Relaxed structures: Ru5Al3

In Ru5Al3, every Ru atom was replaced by Fe, Co or Pd. Each began in the structure of Ru5Al3, and the atoms and the lattice relaxed within its symmetry.

Ru5Al3 (Cmmm), spin-polarized, relaxed in PBEsol (VASP):
{"group": "Cmmm", "cell": {"a": 5.984, "b": 8.431, "c": 4.245}, "sites": [["Al", "2b", 0, 0.5, 0], ["Al", "4j", 0, 0.2484, 0.5], ["Ru", "2a", 0, 0, 0], ["Ru", "4e", 0.25, 0.25, 0], ["Ru", "4h", 0.2484, 0.5, 0.5]]}

Pd5Al3 (Cmmm), relaxed in PBEsol (VASP):
{"group": "Cmmm", "cell": {"a": 7.166, "b": 8.01, "c": 3.941}, "sites": [["Al", "2b", 0, 0.5, 0], ["Al", "4j", 0, 0.2152, 0.5], ["Pd", "2a", 0, 0, 0], ["Pd", "4e", 0.25, 0.25, 0], ["Pd", "4h", 0.2114, 0.5, 0.5]]}
